Relaxed structures: Cd2HgSe3

In Cd2HgSe3, a fraction x of the Hg atoms was replaced by Zn. Every composition used one cell of 12 atoms with 2 of these sites, and the atoms and the lattice relaxed.

Cd2HgSe3 (Cc), relaxed in GAM (VASP):
{"group": "Cc", "cell": {"a": 7.771, "b": 13.459, "c": 7.777, "beta": 109.48}, "sites": [["Cd", "4a", 0.0001, 0.2503, 0.4993], ["Cd", "4a", 0.4994, 0.0832, 0.4984], ["Hg", "4a", 0.0002, 0.0835, 0.0025], ["Se", "4a", 0.3732, 0.4149, 0.1237], ["Se", "4a", 0.3738, 0.248, 0.626], ["Se", "4a", 0.3782, 0.0832, 0.1255]]}

Cd2HgSe3 (Cc), relaxed in revPBE0 (our DFT code):
{"group": "Cc", "cell": {"a": 7.587, "b": 13.139, "c": 7.591, "beta": 109.52}, "sites": [["Cd", "4a", 0.0001, 0.2499, 0.4997], ["Cd", "4a", 0.4993, 0.0832, 0.4999], ["Hg", "4a", 0.0004, 0.0835, 0.0005], ["Se", "4a", 0.374, 0.4161, 0.1241], ["Se", "4a", 0.3744, 0.2491, 0.6255], ["Se", "4a", 0.3767, 0.0835, 0.1257]]}

Cd4ZnHgSe6 (P1), relaxed in GAM (VASP):
12
Lattice="3.8261 6.6285 -0.0017 3.8258 -6.6283 -0.0013 -2.5538 0.0002 -7.2151" pbc="T T T"
Se 5.068 -1.128 -4.671
Se 1.275 -3.313 -4.506
Se 1.311 1.128 -4.508
Hg 2.551 -5.585 -3.607
Cd 2.549 -1.103 -3.594
Cd 2.553 3.368 -3.594
Se 2.42 -1.102 -0.857
Se 2.611 3.44 -0.863
Se 6.441 0.98 -0.844
Cd 3.824 -3.315 -0.011
Cd 3.82 1.112 -0.015
Zn 3.824 5.521 -0.012

Cd4ZnHgSe6 (P1), relaxed in revPBE0 (our DFT code):
12
Lattice="3.7422 6.4847 -0.0018 3.7419 -6.4845 -0.0019 -2.497 -0.0001 -7.0557" pbc="T T T"
Se 4.963 -1.092 -4.561
Se 1.254 -3.253 -4.403
Se 1.27 1.101 -4.403
Hg 2.493 -5.464 -3.52
Cd 2.496 -1.081 -3.517
Cd 2.496 3.294 -3.521
Se 2.376 -1.08 -0.839
Se 6.292 0.967 -0.837
Se 2.55 3.36 -0.848
Cd 3.741 -3.246 -0.011
Cd 3.733 1.09 -0.012
Zn 3.743 5.404 -0.016

Cd2ZnSe3 (Cc), relaxed in HSE06 (our DFT code):
{"group": "Cc", "cell": {"a": 7.333, "b": 12.741, "c": 7.315, "beta": 109.21}, "sites": [["Cd", "4a", 0.0008, 0.2457, 0.4997], ["Cd", "4a", 0.4991, 0.0842, 0.4998], ["Se", "4a", 0.1148, 0.0742, 0.36], ["Se", "4a", 0.1191, 0.2396, 0.8829], ["Se", "4a", 0.142, 0.4155, 0.3835], ["Zn", "4a", 0.4992, 0.4202, 0.4987]]}

Cd2ZnSe3 (Cc), relaxed in revPBE0 (our DFT code):
{"group": "Cc", "cell": {"a": 7.378, "b": 12.818, "c": 7.362, "beta": 109.23}, "sites": [["Cd", "4a", 0.0007, 0.2457, 0.4998], ["Cd", "4a", 0.4993, 0.0841, 0.4999], ["Se", "4a", 0.1149, 0.0743, 0.3601], ["Se", "4a", 0.1191, 0.2396, 0.8828], ["Se", "4a", 0.142, 0.4155, 0.3834], ["Zn", "4a", 0.4991, 0.4202, 0.4986]]}
